Computed properties of Ti2MnFePt2Al2 (P-4m2)

The starting structure is a calculated one from the Open Quantum Materials Database.

VASP relaxed the cell in PBEsol, with PBE PAW potentials (Al, Ti_sv, Mn_pv, Fe, Pt), a 500 eV cutoff, Gaussian smearing of 0.1 eV. A copy was also relaxed with the machine-learned potential MACE-MPA-0.

Computing times, on virtual CPUs of a shared Intel Xeon server
Method | k-points | One run
PBEsol (VASP) | 9×9×7 | not given
MACE-MPA-0 | n/a | under 1 s on 1 CPU
PBEsol+DMFT (w2dynamics) | 10×10×8 | 18 min on 8 CPUs
One run is the wall time to compute the 8-atom cell from scratch, at fixed geometry with those k-points, plus any analysis of its bands, orbitals and charges, which differs between methods. DMFT's k-points and times are for primitive cells, which can have fewer atoms, and one run covers its bands and all the iterations of its loop.

The formation energy's elemental references include antiferromagnetic fcc Mn. The anisotropy is the energy with the spins across an axis, as a mean over such directions, less that with them along it. Here that axis is the crystal's main axis of symmetry. It is the spin-orbit part alone, with no dipolar or shape energy, for a perfectly ordered crystal at 0 K, from the magnetic force theorem on a finer k-mesh than the one listed (in the first method, 15×15×11). In tests on 17 metals, PBEsol gave the measured sign for 16, but came within a factor of two for only 10. Bulk Ti2MnFePt2Al2 was computed with parallel spins. At its relaxed geometry under PBEsol, one antiparallel start ends about 30 meV per magnetic atom higher, and no other order was tried.

Property | Method and value
Formation energy (eV/atom) | PBEsol gives −0.748, MACE-MPA-0 gives −0.702
Spin moment per atom (μB) | PBEsol gives 0.12
Volume per atom (Å³) | PBEsol gives 13.43, MACE-MPA-0 gives 13.83
Magnetocrystalline anisotropy (positive for an easy axis), in meV/atom | PBEsol gives −0.053

It has no band gap in PBEsol, and the states at the Fermi level are mainly Fe d, Ti d and Pt d. r2SCAN-L in the program VASP has no result, as it failed a test of convergence. Dynamical mean-field theory (PBEsol+DMFT in w2dynamics; U = 6.6 eV and J = 0.82 eV on Fe d; U = 6 eV and J = 0.76 eV on Mn d; U = 3.7 eV and J = 0.57 eV on Ti d) describes the paramagnet at 600 K. Such results depend on U and J. The paramagnet is a metal whose quasiparticles are damped, so its mass enhancement is rough. It has a mass enhancement of 2.5 and unscreened d moments of up to 1.0 μB.

At 0 K, MACE-MPA-0 finds no imaginary vibration in a supercell of 64 atoms.

The crystal is tetragonal, P-4m2 (No. 115), with a = 4.234 Å, c = 5.995 Å. Its sites are Al 2g (1/2, 0, 0.251); Ti 2g (0, 1/2, 0.250); Mn 1a (0, 0, 0); Fe 1c (1/2, 1/2, 1/2); Pt 1b (1/2, 1/2, 0), 1d (0, 0, 1/2).